Relaxed structures from a DFT study of C on O's site in TiO2 (P42/mnm)

They can include metastable forms and reference structures, such as a clean host or a free molecule. Learned potentials proposed many of the starting structures, and made any amorphous part.

A periodic cell (CO127Ti64, charge -1, atomic moments summing to 0.6 μB), relaxed in r2SCAN:
192
Lattice="-9.1927 -9.1927 0 9.1927 -9.1927 0 0 -9.1927 11.8124" pbc="T T T"
C 1.388 -16.996 0.003
O -1.382 -15.19 0.004
O 3.249 -15.137 0.005
Ti -4.589 -13.781 0.001
Ti 0.011 -13.784 0.004
Ti 4.632 -13.754 0.003
O -3.189 -12.383 0.004
O 1.407 -12.384 0.004
O 5.995 -12.39 0.004
O -5.996 -10.575 0.004
O -1.39 -10.583 0.004
O 3.205 -10.585 0.004
O 7.758 -10.629 0.004
Ti -4.583 -9.185 0
Ti 0.008 -9.185 0.004
Ti 4.603 -9.189 0.003
Ti 9.177 -9.206 0.009
O -3.191 -7.786 0.004
O 1.405 -7.788 0.004
O 5.994 -7.786 0.004
O -1.392 -5.988 0.004
O 3.206 -5.987 0.004
Ti 0.005 -4.589 0.002
O 1.407 -3.198 0.004
O -0.93 -17.498 1.501
Ti -2.287 -16.091 1.481
Ti 2.35 -16.043 1.455
O -3.686 -14.68 1.477
O 0.916 -14.672 1.483
O -5.488 -12.879 1.478
O -0.892 -12.883 1.478
O 3.708 -12.875 1.489
Ti -6.899 -11.477 1.48
Ti -2.289 -11.484 1.483
Ti 2.309 -11.488 1.484
Ti 6.908 -11.479 1.49
O -8.305 -10.121 1.501
O -3.689 -10.085 1.478
O 0.908 -10.087 1.479
O 5.497 -10.086 1.482
O -5.479 -8.276 1.482
O -0.894 -8.286 1.479
O 3.702 -8.287 1.478
Ti -2.293 -6.884 1.483
Ti 2.305 -6.888 1.483
O -3.682 -5.485 1.489
O 0.907 -5.491 1.478
O -0.893 -3.696 1.482
Ti -4.589 -13.781 2.947
Ti 0.042 -18.342 2.959
O -3.2 -16.974 2.962
O 1.406 -16.979 2.99
O -1.388 -15.182 2.956
O 3.237 -15.147 3.042
Ti 0.009 -13.787 2.958
Ti 4.604 -13.781 2.968
O -7.782 -12.393 2.961
O -3.189 -12.382 2.954
O 1.408 -12.385 2.96
O 6.004 -12.381 2.97
O -5.99 -10.581 2.956
O -1.389 -10.583 2.954
O 3.203 -10.58 2.957
O 7.8 -10.585 2.964
Ti -4.593 -9.185 2.958
Ti 0.008 -9.185 2.957
Ti 4.603 -9.185 2.956
O -3.193 -7.784 2.959
O 1.405 -7.787 2.952
O -1.387 -5.99 2.957
O 3.206 -5.987 2.953
Ti 0.009 -4.589 2.957
O 0.905 -19.282 4.441
O -0.897 -17.48 4.441
O 3.707 -17.482 4.438
Ti -2.29 -16.081 4.434
Ti 2.313 -16.072 4.428
O -3.682 -14.677 4.425
O 0.903 -14.679 4.438
O 5.523 -14.67 4.449
O -5.485 -12.875 4.426
O -0.891 -12.881 4.431
O 8.302 -12.883 4.434
Ti -6.889 -11.483 4.433
Ti -2.291 -11.485 4.439
Ti 2.309 -11.484 4.436
Ti 6.913 -11.473 4.425
O -3.688 -10.084 4.43
O 0.908 -10.087 4.429
O 5.503 -10.083 4.434
O -0.894 -8.285 4.429
O 3.703 -8.288 4.432
Ti -2.291 -6.884 4.436
Ti 2.307 -6.887 4.443
O 0.905 -5.49 4.432
O 3.716 -12.861 4.45
Ti 0.007 -22.975 5.909
O -1.388 -19.774 5.917
O 3.203 -19.772 5.907
Ti -4.589 -18.378 5.908
Ti 0.01 -18.375 5.911
O -3.192 -16.977 5.909
O 1.405 -16.981 5.924
O 6 -16.978 5.91
O -5.981 -15.174 5.891
O -1.387 -15.182 5.908
O 3.211 -15.174 5.929
Ti -4.585 -13.778 5.899
Ti 0.007 -13.781 5.909
Ti 4.61 -13.775 5.918
O -7.785 -12.385 5.909
O -3.186 -12.379 5.902
O 1.407 -12.385 5.91
O 6.006 -12.379 5.918
O -1.388 -10.581 5.904
O 3.204 -10.58 5.913
Ti -4.589 -9.185 5.909
Ti 0.01 -9.182 5.911
O 1.405 -7.788 5.898
O -1.387 -5.989 5.913
O -0.891 -22.073 7.388
Ti -2.291 -20.677 7.383
Ti 2.31 -20.677 7.385
O -3.687 -19.276 7.387
O 0.908 -19.279 7.39
O -5.485 -17.482 7.381
O -0.894 -17.478 7.391
O 3.702 -17.48 7.386
Ti -6.883 -16.076 7.398
Ti -2.292 -16.076 7.385
Ti 2.305 -16.08 7.381
Ti 6.905 -16.084 7.388
O -8.289 -14.678 7.38
O -3.669 -14.67 7.369
O 0.905 -14.683 7.386
O 5.51 -14.678 7.393
O -5.477 -12.862 7.369
O -0.89 -12.883 7.385
O 3.708 -12.875 7.393
Ti -2.281 -11.475 7.396
Ti 2.303 -11.482 7.387
O -3.69 -10.083 7.384
O 0.904 -10.091 7.379
O -0.898 -8.288 7.379
O -7.787 -16.981 8.83
O -5.955 -15.147 8.777
Ti -4.588 -13.781 8.85
O -3.189 -12.382 8.85
Ti 0.009 -22.979 8.86
O -3.19 -21.575 8.866
O 1.408 -21.578 8.86
O -1.389 -19.776 8.867
O 3.203 -19.774 8.863
Ti -4.594 -18.377 8.858
Ti 0.008 -18.378 8.863
Ti 4.603 -18.377 8.86
O -3.192 -16.977 8.86
O 1.405 -16.98 8.868
O 5.992 -16.974 8.859
O -1.387 -15.183 8.863
O 3.206 -15.18 8.867
O 7.805 -15.183 8.865
Ti 0.009 -13.782 8.861
Ti 4.604 -13.783 8.869
O 1.411 -12.392 8.859
O -1.393 -10.586 8.856
O 3.203 -10.581 8.864
Ti 0.041 -9.155 8.868
O 0.917 -23.864 10.336
O -0.892 -22.076 10.34
O 3.707 -22.068 10.33
Ti -2.288 -20.679 10.339
Ti 2.309 -20.681 10.339
O -3.689 -19.278 10.34
O 0.907 -19.28 10.341
O 5.497 -19.279 10.337
O -5.477 -17.47 10.336
O -0.894 -17.479 10.341
O 3.702 -17.479 10.34
O 8.264 -17.499 10.32
Ti -2.294 -16.076 10.337
Ti 2.306 -16.08 10.339
Ti 6.908 -16.093 10.341
O -3.683 -14.679 10.33
O 0.907 -14.683 10.34
O 5.506 -14.681 10.341
O -0.893 -12.888 10.337
O 3.705 -12.88 10.341
Ti -2.287 -11.479 10.332
Ti 2.295 -11.477 10.34
O 0.888 -10.121 10.32
Ti -6.842 -16.039 10.368

A periodic cell (CO127Ti64, charge +1, atomic moments summing to 0.7 μB), relaxed in r2SCAN:
192
Lattice="-9.1927 -9.1927 0 9.1927 -9.1927 0 0 -9.1927 11.8124" pbc="T T T"
Ti -4.594 -13.771 0.021
O -5.946 -10.584 0.016
O -3.153 -7.803 0
O 6.012 -7.802 0.012
O -6.044 -6.066 0.018
Ti 8.907 -9.139 0.111
Ti -2.337 -16.021 1.491
O 0.908 -14.771 1.452
O -3.699 -14.665 1.473
O -5.506 -12.878 1.466
O -0.868 -12.907 1.468
O 3.704 -12.923 1.471
Ti -2.27 -11.498 1.477
Ti 2.32 -11.511 1.468
Ti 6.909 -11.513 1.475
Ti -6.938 -11.416 1.465
O -8.328 -10.06 1.475
O -3.661 -10.089 1.475
O 0.924 -10.102 1.462
O 5.523 -10.102 1.462
O -5.487 -8.293 1.458
O -0.88 -8.3 1.463
O 3.71 -8.304 1.464
Ti -2.263 -6.893 1.472
Ti 2.314 -6.893 1.484
O -3.693 -5.516 1.466
O 0.93 -5.48 1.458
O -0.894 -3.708 1.468
O -0.897 -17.404 1.573
Ti 2.441 -16.008 1.63
Ti 0.019 -13.801 2.941
Ti 4.693 -13.754 2.94
O -7.787 -12.374 2.946
O -3.183 -12.391 2.941
O 1.422 -12.413 2.941
O -5.993 -10.574 2.942
O -1.372 -10.602 2.943
O 3.219 -10.606 2.94
O 7.811 -10.596 2.936
Ti -4.569 -9.202 2.936
Ti 0.016 -9.193 2.913
Ti 4.62 -9.199 2.941
O -3.185 -7.791 2.943
O 1.411 -7.795 2.932
O -1.378 -5.997 2.945
O 3.218 -5.991 2.937
Ti 0.03 -4.594 2.942
Ti 0.066 -18.378 3.006
O -3.197 -16.975 2.952
O 1.448 -16.998 2.961
O -1.403 -15.165 2.958
O 3.239 -15.179 3
Ti -4.62 -13.746 2.954
O 6.016 -12.396 2.95
O 0.921 -19.279 4.449
O -0.882 -17.483 4.445
O 3.714 -17.491 4.431
Ti -2.289 -16.083 4.431
O -3.683 -14.676 4.414
O 0.924 -14.705 4.424
O 5.512 -14.683 4.429
O -5.481 -12.873 4.425
O -0.871 -12.898 4.415
O 3.714 -12.887 4.413
O 8.31 -12.887 4.415
Ti -6.874 -11.493 4.428
Ti -2.279 -11.504 4.423
Ti 2.324 -11.503 4.419
Ti 6.95 -11.466 4.438
O -3.679 -10.098 4.417
O 0.919 -10.104 4.402
O 5.525 -10.098 4.412
O -0.888 -8.301 4.408
O 3.714 -8.305 4.411
Ti -2.285 -6.899 4.421
Ti 2.325 -6.894 4.422
O 0.915 -5.495 4.414
Ti 2.292 -16.128 4.524
Ti 0.048 -9.209 5.832
O -1.371 -19.793 5.906
Ti -4.573 -18.386 5.891
Ti -0.008 -18.391 5.935
O -3.178 -16.983 5.899
O 1.408 -16.991 5.936
O -5.971 -15.185 5.858
O -1.368 -15.188 5.898
O 3.216 -15.191 5.915
Ti -9.172 -13.792 5.895
Ti -4.568 -13.81 5.895
Ti 0.029 -13.795 5.896
Ti 4.59 -13.751 5.88
O -7.781 -12.386 5.894
O -3.173 -12.39 5.9
O 1.415 -12.387 5.898
O 6.009 -12.391 5.895
O -5.973 -10.598 5.905
O -1.375 -10.597 5.888
O 3.208 -10.591 5.898
Ti -4.578 -9.2 5.894
O -3.192 -7.788 5.894
O 1.409 -7.808 5.861
O -1.389 -5.993 5.896
O -0.925 -8.295 7.338
O -0.886 -22.093 7.379
Ti -2.295 -20.704 7.392
Ti 2.321 -20.696 7.379
O -3.654 -19.295 7.353
O 0.92 -19.291 7.386
O -5.463 -17.5 7.357
O -0.877 -17.49 7.385
O 3.705 -17.496 7.377
Ti -6.879 -16.106 7.367
Ti -2.272 -16.08 7.379
Ti 2.326 -16.076 7.433
Ti 6.867 -16.046 7.365
O -8.272 -14.68 7.356
O -3.664 -14.689 7.362
O 0.937 -14.67 7.391
O 5.503 -14.671 7.369
O -5.48 -12.9 7.37
O -0.877 -12.889 7.37
O 3.691 -12.888 7.386
Ti -2.262 -11.482 7.362
Ti 2.289 -11.455 7.378
O -3.662 -10.089 7.381
O 0.89 -10.081 7.372
O -7.829 -16.979 8.725
Ti -0.093 -9.104 8.75
Ti 0.014 -23.005 8.84
Ti -4.549 -18.385 8.837
Ti 4.603 -18.391 8.847
O -3.14 -16.996 8.837
O 5.977 -16.967 8.835
O -5.94 -15.213 8.768
O 7.799 -15.193 8.844
Ti -4.585 -13.803 8.833
Ti 4.623 -13.79 8.832
O -3.189 -12.403 8.829
O 3.227 -10.58 8.839
O -3.182 -21.593 8.857
O 1.415 -21.602 8.854
O -1.374 -19.797 8.854
O 3.22 -19.803 8.858
Ti 0.02 -18.402 8.86
O 1.414 -16.985 8.866
O -1.37 -15.182 8.855
O 3.227 -15.187 8.868
Ti 0.017 -13.767 8.856
O 1.369 -12.298 8.902
O -1.341 -10.618 8.877
O 0.906 -23.935 10.336
O -0.876 -22.102 10.327
O 3.691 -22.128 10.323
Ti -2.258 -20.699 10.344
Ti 2.306 -20.709 10.33
O -3.661 -19.309 10.327
O 0.924 -19.296 10.331
O 5.519 -19.292 10.323
O -5.352 -17.452 10.288
O -0.876 -17.494 10.332
O 3.71 -17.493 10.334
O 8.218 -17.502 10.299
Ti -6.831 -16.072 10.276
Ti -2.264 -16.085 10.327
Ti 6.856 -16.077 10.325
O -3.698 -14.718 10.328
O 0.937 -14.667 10.329
O 5.49 -14.679 10.331
O -0.913 -12.92 10.327
O 3.711 -12.869 10.328
Ti -2.339 -11.534 10.309
Ti 2.414 -11.517 10.334
Ti 2.313 -16.088 10.357
O 1.17 -9.707 10.479
C -7.738 -17.719 11.078
O -1.404 -24.383 11.802
Ti 0.021 -23.022 11.799
O -3.179 -21.591 11.81
O 1.416 -21.608 11.806
O -1.368 -19.796 11.807
O 3.224 -19.81 11.802
Ti -4.538 -18.376 11.782
Ti 0.026 -18.396 11.796
Ti 4.602 -18.395 11.806
O 1.413 -16.985 11.807
O -1.372 -15.187 11.805
O 3.22 -15.185 11.807
Ti -4.596 -13.814 11.792
Ti 0.021 -13.773 11.796
O -3.22 -12.422 11.804
O 1.378 -12.317 11.775
O -1.396 -10.683 11.78

A periodic cell (CO127Ti64, charge +3, atomic moments summing to 0.8 μB), relaxed in r2SCAN:
192
Lattice="-9.1927 -9.1927 0 9.1927 -9.1927 0 0 -9.1927 11.8124" pbc="T T T"
Ti 0.025 -13.787 0.002
O 1.409 -12.402 -0.001
O -1.393 -10.597 0.001
Ti 0.004 -9.198 0.009
O 6.095 -7.849 0.027
O 3.216 -5.988 0.004
Ti -4.633 -4.641 0.005
O 1.35 -3.102 0.027
O -1.484 -1.497 0.018
C 0.855 -17.524 1.072
O -0.498 -17.353 1.384
O -8.157 -9.695 1.376
Ti 2.298 -6.894 1.442
Ti -2.317 -15.968 1.455
O -3.678 -14.692 1.47
O 0.91 -14.724 1.476
O -5.49 -12.88 1.468
O -0.891 -12.903 1.473
O 3.676 -12.933 1.476
Ti 6.793 -11.584 1.507
Ti -6.758 -11.513 1.45
Ti -2.288 -11.492 1.461
Ti 2.32 -11.49 1.471
O -3.7 -10.094 1.474
O 0.908 -10.098 1.467
O 5.486 -10.14 1.473
O -5.524 -8.293 1.473
O -0.896 -8.295 1.467
O 3.727 -8.285 1.466
Ti -2.283 -6.878 1.474
O -3.731 -5.527 1.476
O 0.917 -5.473 1.466
O -0.935 -3.717 1.473
Ti 2.373 -16.031 1.578
O -3.104 -17.032 2.898
O -3.202 -12.404 2.938
O 1.409 -12.396 2.945
O -7.83 -12.306 2.9
O -1.396 -10.6 2.942
O 3.215 -10.6 2.946
O 7.809 -10.587 2.902
Ti 0.003 -9.2 2.913
Ti 4.62 -9.188 2.943
O -3.194 -7.794 2.943
O 1.407 -7.794 2.931
O -1.398 -5.988 2.946
O 3.216 -5.985 2.922
Ti 0.003 -4.576 2.939
O -1.372 -15.202 2.959
O 3.206 -15.189 3.033
Ti -4.59 -13.788 2.987
Ti 0.023 -13.79 2.964
Ti 4.602 -13.796 2.961
O 5.984 -12.415 2.99
O -6.002 -10.573 2.959
Ti -4.576 -9.19 2.965
O 1.395 -17.004 3.143
Ti -0.065 -18.456 3.169
Ti -2.318 -16.083 4.422
O -3.697 -14.7 4.413
O 5.495 -14.697 4.434
O -5.5 -12.898 4.414
O -0.903 -12.895 4.423
O 3.699 -12.9 4.434
O 8.303 -12.874 4.422
Ti -6.892 -11.524 4.417
Ti -2.309 -11.519 4.396
Ti 2.312 -11.503 4.416
O -3.694 -10.105 4.421
O 0.906 -10.1 4.4
O 5.522 -10.093 4.421
O -0.897 -8.298 4.4
O 3.726 -8.282 4.402
Ti -2.305 -6.896 4.421
Ti 2.319 -6.875 4.356
O 0.922 -5.478 4.402
O 0.885 -19.311 4.481
O -0.916 -17.508 4.482
O 3.728 -17.482 4.453
Ti 2.284 -16.116 4.479
O 0.914 -14.669 4.452
Ti 6.906 -11.49 4.491
Ti -0.006 -9.212 5.808
O 1.399 -7.804 5.844
O -1.392 -19.789 5.928
O -3.193 -16.987 5.902
O -5.987 -15.19 5.879
O -1.398 -15.197 5.9
Ti -4.585 -13.785 5.936
Ti -0.001 -13.797 5.909
Ti 4.584 -13.808 5.889
O -7.785 -12.396 5.903
O -3.194 -12.395 5.902
O 1.405 -12.389 5.903
O 6.005 -12.391 5.906
O -5.996 -10.6 5.903
O -1.391 -10.592 5.877
O 3.21 -10.595 5.891
Ti -4.603 -9.205 5.907
Ti 4.6 -9.2 5.897
O -3.186 -7.799 5.903
O -1.392 -5.994 5.889
Ti 0.007 -4.607 5.899
Ti 0.019 -18.376 6.034
O 1.397 -17.001 5.966
O 3.217 -15.181 5.974
Ti -6.924 -16.132 7.255
Ti -2.25 -11.448 7.34
O 0.914 -10.094 7.333
O -0.891 -8.288 7.329
O -0.892 -22.094 7.386
Ti -2.289 -20.692 7.405
Ti 2.311 -20.696 7.378
O -3.695 -19.288 7.384
O 0.905 -19.298 7.418
O -5.5 -17.491 7.363
O -0.903 -17.49 7.417
O 3.703 -17.498 7.394
Ti -2.304 -16.086 7.379
Ti 2.317 -16.08 7.41
Ti 6.884 -16.077 7.363
O -8.287 -14.704 7.363
O -3.695 -14.69 7.374
O 0.897 -14.694 7.393
O 5.512 -14.683 7.385
O -5.489 -12.898 7.376
O -0.897 -12.881 7.385
O 3.714 -12.885 7.385
Ti 2.318 -11.513 7.361
O -3.68 -10.1 7.386
Ti 0.029 -9.168 8.691
O -7.778 -16.979 8.828
O -5.972 -15.177 8.784
Ti 4.611 -13.79 8.823
O -3.205 -12.407 8.822
Ti 0.004 -22.992 8.855
O -3.195 -21.591 8.871
O 1.413 -21.606 8.859
O -1.393 -19.789 8.868
O 3.208 -19.799 8.863
Ti -4.589 -18.389 8.851
Ti 0.006 -18.386 8.922
Ti 4.603 -18.395 8.855
O -3.21 -16.982 8.858
O 1.404 -16.991 8.89
O 6.008 -16.993 8.851
O -1.403 -15.187 8.862
O 3.214 -15.183 8.876
O 7.801 -15.196 8.852
Ti -4.553 -13.757 8.862
Ti 0.006 -13.791 8.855
O 1.407 -12.392 8.851
O -1.397 -10.597 8.874
O 3.207 -10.6 8.851
Ti -6.788 -15.99 10.141
O 0.935 -10.086 10.246
O 0.907 -23.944 10.345
O -0.879 -22.089 10.33
O 3.678 -22.125 10.331
Ti -2.29 -20.685 10.338
Ti 2.304 -20.698 10.331
O -3.692 -19.273 10.331
O 0.904 -19.296 10.348
O 5.501 -19.312 10.333
O -5.55 -17.49 10.345
O -0.902 -17.491 10.348
O 3.728 -17.478 10.348
O 8.318 -17.471 10.262
Ti -2.295 -16.08 10.333
Ti 2.304 -16.082 10.333
Ti 6.885 -16.079 10.313
O -3.729 -14.716 10.331
O 0.918 -14.666 10.348
O 5.497 -14.703 10.336
O -0.917 -12.892 10.331
O 3.696 -12.903 10.338
Ti -2.367 -11.564 10.282
Ti 2.336 -11.513 10.307
Ti -0.222 -9.453 11.49
O -1.396 -24.364 11.784
O -3.197 -21.594 11.808
O -5.966 -19.793 11.783
O 3.214 -19.798 11.807
Ti -4.577 -18.358 11.81
Ti 4.612 -18.388 11.807
O -3.2 -16.986 11.811
O 1.405 -16.988 11.808
O -6.085 -15.287 11.803
O -1.403 -15.18 11.806
Ti 0.006 -13.761 11.811
Ti 4.61 -13.794 11.765
O -3.249 -12.451 11.804

A periodic cell (CO127Ti64, charge +6), relaxed in r2SCAN:
192
Lattice="-9.1927 -9.1927 0 9.1927 -9.1927 0 0 -9.1927 11.8124" pbc="T T T"
O 1.41 -12.417 0.016
O 7.77 -10.538 0.02
Ti 4.575 -9.178 0.004
O 6.089 -7.828 0.041
O -5.892 -6.003 0.006
O 3.177 -5.963 -0.001
Ti 0.001 -4.566 -0.001
O 1.365 -3.164 -0.001
O -3.423 -7.653 0.107
O -0.397 -17.029 1.392
Ti -2.421 -15.933 1.467
O 0.789 -15.076 1.518
O -3.74 -14.669 1.468
O -5.511 -12.878 1.472
O -0.831 -12.917 1.471
O 3.712 -12.806 1.472
Ti -6.889 -11.51 1.468
Ti -2.231 -11.501 1.463
Ti 6.841 -11.523 1.502
Ti 2.243 -11.445 1.47
O -3.649 -10.106 1.473
O 0.883 -10.063 1.471
O 5.472 -10.105 1.47
O -8.256 -9.993 1.452
O -5.612 -8.498 1.459
O -0.945 -8.296 1.473
O 3.711 -8.256 1.469
Ti -2.149 -6.857 1.469
Ti 2.29 -6.878 1.455
Ti -5.079 -6.765 1.474
O 0.876 -5.478 1.471
O -3.715 -5.413 1.462
O -0.935 -3.676 1.468
C 0.564 -16.259 1.912
O -3.434 -7.645 2.83
O -3.119 -17.01 2.9
O 1.215 -16.825 2.855
O -7.831 -12.352 2.943
O -3.191 -12.393 2.949
O 1.401 -12.385 2.942
O -1.381 -10.608 2.948
O 7.797 -10.545 2.91
Ti 4.601 -9.181 2.934
O 1.386 -7.776 2.942
O 3.187 -5.964 2.93
Ti 0.008 -4.57 2.944
O 3.349 -15.162 2.953
O -1.418 -15.134 2.969
Ti -4.601 -13.746 2.968
Ti 4.565 -13.551 3.022
O 6.013 -12.331 2.981
O -5.982 -10.641 2.966
O 3.183 -10.555 2.959
Ti -4.597 -9.328 2.976
Ti -0.012 -9.166 2.968
O -1.42 -5.984 2.966
Ti 0.042 -18.597 3.073
Ti -0.055 -13.651 3.078
O -0.864 -17.499 4.393
O 3.627 -17.501 4.391
Ti -2.242 -16.109 4.407
O -3.704 -14.692 4.413
O 0.928 -14.648 4.41
O 5.502 -14.59 4.437
O -5.497 -12.893 4.431
O 8.285 -12.85 4.421
Ti -2.339 -11.465 4.408
Ti 2.275 -11.397 4.441
O -3.676 -10.06 4.439
O 0.875 -10.054 4.43
O 5.509 -10.066 4.422
O -0.964 -8.283 4.4
O 3.718 -8.254 4.412
Ti 2.324 -6.863 4.363
Ti -2.417 -6.827 4.429
O 0.892 -5.468 4.416
O 0.952 -19.271 4.461
Ti 2.394 -15.979 4.487
O -0.904 -12.859 4.469
O 3.673 -12.824 4.471
Ti -6.865 -11.557 4.471
Ti 6.925 -11.428 4.523
O 1.387 -21.575 5.915
O -1.378 -19.744 5.925
Ti -4.574 -18.354 5.879
Ti 4.538 -18.338 5.932
O -3.187 -16.971 5.906
O 5.949 -16.95 5.894
O 1.407 -16.929 5.871
O -5.993 -15.169 5.893
O -1.378 -15.188 5.898
O 3.214 -15.153 5.901
O 7.76 -15.174 5.873
Ti -4.554 -13.813 5.889
Ti 9.158 -13.78 5.866
Ti 4.62 -13.72 5.947
O -3.192 -12.362 5.899
O 1.387 -12.357 5.912
O 6.003 -12.339 5.911
O -5.995 -10.59 5.898
O -1.394 -10.557 5.888
O 3.186 -10.554 5.901
Ti -0.049 -9.135 5.876
O 1.383 -7.77 5.863
Ti 0.028 -18.302 5.979
Ti 0.044 -13.798 5.976
Ti -6.923 -16.102 7.263
Ti -2.268 -11.423 7.32
O -0.903 -22.083 7.391
Ti 2.3 -20.668 7.397
Ti -2.302 -20.644 7.434
O -3.704 -19.259 7.394
O 0.899 -19.24 7.389
O -5.51 -17.466 7.364
O 3.675 -17.465 7.384
O -0.903 -17.45 7.395
Ti -2.302 -16.057 7.366
Ti 2.27 -16.093 7.436
Ti 6.886 -16.064 7.385
O -8.298 -14.691 7.36
O 0.896 -14.677 7.406
O 5.498 -14.662 7.378
O -3.673 -14.646 7.374
O -5.483 -12.856 7.362
O -0.908 -12.871 7.378
O 3.698 -12.86 7.394
Ti 2.279 -11.463 7.37
O -3.704 -10.059 7.367
O 0.903 -10.03 7.384
O -0.887 -8.241 7.385
Ti 0.02 -22.994 8.784
Ti -4.647 -18.345 8.819
O 3.188 -15.172 8.847
O -5.938 -15.131 8.794
Ti -4.534 -13.679 8.8
O -3.18 -12.327 8.839
Ti 0.069 -9.079 8.815
O -3.19 -21.577 8.866
O 1.393 -21.579 8.856
O -1.389 -19.777 8.867
O 3.182 -19.757 8.867
Ti -0.038 -18.352 8.893
Ti 4.603 -18.373 8.873
O 1.382 -16.966 8.87
O 6.014 -16.98 8.858
O -7.74 -16.924 8.872
O -3.247 -16.944 8.858
O -1.432 -15.171 8.885
O 7.796 -15.176 8.858
Ti -0.049 -13.767 8.893
Ti 4.607 -13.809 8.853
O 1.371 -12.358 8.854
O 3.191 -10.576 8.866
O -1.373 -10.524 8.857
Ti -6.71 -15.919 10.18
Ti -2.283 -11.422 10.234
O -0.871 -22.081 10.321
O 3.676 -22.032 10.286
Ti -2.311 -20.681 10.343
Ti 2.251 -20.635 10.334
O -3.667 -19.261 10.306
O 0.874 -19.262 10.337
O 5.498 -19.264 10.331
O 3.715 -17.444 10.342
Ti 6.914 -16.09 10.343
Ti -2.404 -16.039 10.321
O 0.888 -14.658 10.334
O 5.469 -14.697 10.339
O -3.698 -14.598 10.322
O 3.684 -12.885 10.319
O -0.916 -12.844 10.341
Ti 2.31 -11.525 10.295
O 0.939 -23.935 10.386
O -5.563 -17.495 10.371
O -0.967 -17.482 10.356
O 8.405 -17.409 10.398
Ti 2.302 -16.054 10.352
O 0.953 -10.026 10.364
Ti -0.05 -22.953 11.709
Ti 4.601 -22.746 11.732
Ti -0.062 -9.391 11.734
O -1.467 -24.284 11.787
O -3.191 -21.589 11.805
O 6.009 -21.517 11.786
O -5.966 -19.842 11.794
O -1.382 -19.801 11.807
O 3.177 -19.754 11.797
Ti -4.577 -18.524 11.768
Ti -0.006 -18.358 11.798
O 1.38 -16.969 11.803
O -1.418 -15.177 11.787
Ti 4.569 -13.741 11.773
